Relaxed structures: Mg3RhCu2In3

The outermost plane of In on both faces of a (10-10) film of Mg3RhCu2In3 was replaced by Ga, Cd or Hg. The film has 18 atoms in its cell. They relaxed, at the in-plane lattice that an earlier step gave it.

A (10-10) film of Mg3RhCu2In3, about 13 Å thick (on the ordered crystal's own axes), relaxed in PBEsol:
18
Lattice="7.5661 0 0 0 3.2213 0 0 0 24.4998" pbc="T T F"
In 5.405 1.611 6.493
Cu 7.484 0 6.993
Mg 2.792 0 7.072
Rh 3.746 1.611 8.897
In 0.908 1.611 8.964
Mg 5.801 0 9.062
Mg 2.746 0 10.723
Cu 7.55 0 11.179
In 5.182 1.611 11.501
In 1.399 1.611 12.999
Cu 3.767 0 13.321
Mg 6.529 0 13.777
Mg 2.018 0 15.437
In 4.691 1.611 15.536
Rh 7.529 1.611 15.603
Mg 6.575 0 17.428
Cu 3.701 0 17.506
In 1.622 1.611 18.007

A (10-10) film of Mg3RhCu2In3, about 13 Å thick (on the ordered crystal's own axes), relaxed in r2SCAN:
18
Lattice="7.5661 0 0 0 3.2213 0 0 0 24.4998" pbc="T T F"
In 5.392 1.611 6.419
Cu 7.474 0 6.937
Mg 2.831 0 7.055
In 0.914 1.611 8.904
Rh 3.75 1.611 8.899
Mg 5.8 0 9.018
Mg 2.731 0 10.711
Cu 7.545 0 11.164
In 5.176 1.611 11.48
In 1.393 1.611 13.019
Cu 3.762 0 13.336
Mg 6.514 0 13.789
Mg 2.017 0 15.482
In 4.697 1.611 15.595
Rh 7.533 1.611 15.6
Mg 6.614 0 17.444
Cu 3.691 0 17.562
In 1.609 1.611 18.081

A (10-10) film of Mg3RhCu2In3, about 13 Å thick (on the ordered crystal's own axes), with Ga for the outermost In, relaxed in PBEsol:
18
Lattice="7.5661 0 0 0 3.2213 0 0 0 24.515" pbc="T T F"
Ga 5.453 1.611 6.8
Mg 2.695 0 6.93
Cu 7.324 0 6.976
Rh 3.734 1.611 8.652
In 0.877 1.611 8.96
Mg 5.763 0 9.162
Mg 2.874 0 10.59
Cu 0.035 0 11.201
In 5.292 1.611 11.636
In 1.509 1.611 12.879
Cu 3.818 0 13.314
Mg 6.657 0 13.925
Mg 1.98 0 15.353
In 4.66 1.611 15.555
Rh 7.517 1.611 15.863
Cu 3.541 0 17.539
Mg 6.478 0 17.585
Ga 1.67 1.611 17.715

A (10-10) film of Mg3RhCu2In3, about 13 Å thick (on the ordered crystal's own axes), with Ga for the outermost In, relaxed in r2SCAN:
18
Lattice="7.5661 0 0 0 3.2213 0 0 0 24.515" pbc="T T F"
Ga 5.444 1.611 6.776
Mg 2.749 0 6.933
Cu 7.311 0 6.921
Rh 3.748 1.611 8.669
In 0.882 1.611 8.908
Mg 5.775 0 9.133
Mg 2.844 0 10.591
Cu 0.027 0 11.189
In 5.266 1.611 11.607
In 1.483 1.611 12.908
Cu 3.81 0 13.326
Mg 6.627 0 13.924
Mg 1.992 0 15.382
In 4.665 1.611 15.607
Rh 7.531 1.611 15.846
Cu 3.528 0 17.594
Mg 6.532 0 17.582
Ga 1.661 1.611 17.739

A (10-10) film of Mg3RhCu2In3, about 13 Å thick (on the ordered crystal's own axes), with Cd for the outermost In, relaxed in PBEsol:
18
Lattice="7.5661 0 0 0 3.2213 0 0 0 24.515" pbc="T T F"
Cd 5.449 1.611 6.543
Cu 7.533 0 6.976
Mg 2.838 0 7.109
Mg 5.799 0 9.024
In 0.898 1.611 8.966
Rh 3.723 1.611 8.963
Mg 2.695 0 10.766
Cu 7.522 0 11.189
In 5.157 1.611 11.473
In 1.374 1.611 13.043
Cu 3.739 0 13.326
Mg 6.478 0 13.749
Mg 2.016 0 15.491
In 4.681 1.611 15.549
Rh 7.506 1.611 15.552
Mg 6.621 0 17.406
Cu 3.75 0 17.539
Cd 1.666 1.611 17.972

A (10-10) film of Mg3RhCu2In3, about 13 Å thick (on the ordered crystal's own axes), with Cd for the outermost In, relaxed in r2SCAN:
18
Lattice="7.5661 0 0 0 3.2213 0 0 0 24.515" pbc="T T F"
Cd 5.447 1.611 6.466
Cu 7.529 0 6.922
Mg 2.855 0 7.087
In 0.893 1.611 8.924
Rh 3.724 1.611 8.941
Mg 5.795 0 8.989
Mg 2.692 0 10.744
Cu 7.52 0 11.183
In 5.158 1.611 11.46
In 1.375 1.611 13.055
Cu 3.737 0 13.332
Mg 6.475 0 13.771
Mg 2.012 0 15.526
In 4.676 1.611 15.591
Rh 7.507 1.611 15.575
Mg 6.638 0 17.428
Cu 3.746 0 17.593
Cd 1.664 1.611 18.05

A (10-10) film of Mg3RhCu2In3, about 13 Å thick (on the ordered crystal's own axes), with Hg for the outermost In, relaxed in PBEsol:
18
Lattice="7.5661 0 0 0 3.2213 0 0 0 24.515" pbc="T T F"
Hg 5.446 1.611 6.512
Cu 7.549 0 6.943
Mg 2.925 0 7.102
In 0.902 1.611 8.926
Mg 5.784 0 8.983
Rh 3.698 1.611 9.015
Mg 2.658 0 10.795
Cu 7.507 0 11.173
In 5.144 1.611 11.453
In 1.361 1.611 13.062
Cu 3.724 0 13.342
Mg 6.441 0 13.72
Mg 2.001 0 15.532
Rh 7.481 1.611 15.5
In 4.685 1.611 15.589
Mg 6.708 0 17.413
Cu 3.766 0 17.572
Hg 1.663 1.611 18.003

A (10-10) film of Mg3RhCu2In3, about 13 Å thick (on the ordered crystal's own axes), with Hg for the outermost In, relaxed in r2SCAN:
18
Lattice="7.5661 0 0 0 3.2213 0 0 0 24.515" pbc="T T F"
Hg 5.436 1.611 6.429
Cu 7.543 0 6.885
Mg 2.942 0 7.079
In 0.899 1.611 8.879
Mg 5.782 0 8.951
Rh 3.7 1.611 8.995
Mg 2.655 0 10.773
Cu 7.508 0 11.17
In 5.149 1.611 11.442
In 1.365 1.611 13.073
Cu 3.725 0 13.345
Mg 6.439 0 13.742
Rh 7.483 1.611 15.52
Mg 1.998 0 15.564
In 4.682 1.611 15.636
Mg 6.725 0 17.436
Cu 3.76 0 17.63
Hg 1.653 1.611 18.086
